Relaxed structures: TaCr5N6

Hydrostatic pressure was applied to TaCr5N6. The atoms and the lattice relaxed at each pressure.

TaCr5N6 (P-6m2), at 3 GPa, relaxed in PBE (VASP):
{"group": "P-6m2", "cell": {"a": 2.737, "c": 15.816}, "sites": [["Cr", "1a", 0, 0, 0], ["Cr", "2g", 0, 0, 0.1627], ["Cr", "2g", 0, 0, 0.3245], ["N", "2i", "2/3", "1/3", 0.0811], ["N", "2i", "2/3", "1/3", 0.2433], ["N", "2i", "2/3", "1/3", 0.4051], ["Ta", "1b", 0, 0, 0.5]]}

TaCr5N6 (P-6m2), at 6 GPa, relaxed in PBE (VASP):
{"group": "P-6m2", "cell": {"a": 2.728, "c": 15.783}, "sites": [["Cr", "1a", 0, 0, 0], ["Cr", "2g", 0, 0, 0.1626], ["Cr", "2g", 0, 0, 0.3244], ["N", "2i", "2/3", "1/3", 0.081], ["N", "2i", "2/3", "1/3", 0.2432], ["N", "2i", "2/3", "1/3", 0.4049], ["Ta", "1b", 0, 0, 0.5]]}

TaCr5N6 (P-6m2), at 12 GPa, relaxed in PBE (VASP):
{"group": "P-6m2", "cell": {"a": 2.712, "c": 15.72}, "sites": [["Cr", "1a", 0, 0, 0], ["Cr", "2g", 0, 0, 0.1626], ["Cr", "2g", 0, 0, 0.3243], ["N", "2i", "2/3", "1/3", 0.081], ["N", "2i", "2/3", "1/3", 0.2431], ["N", "2i", "2/3", "1/3", 0.4046], ["Ta", "1b", 0, 0, 0.5]]}
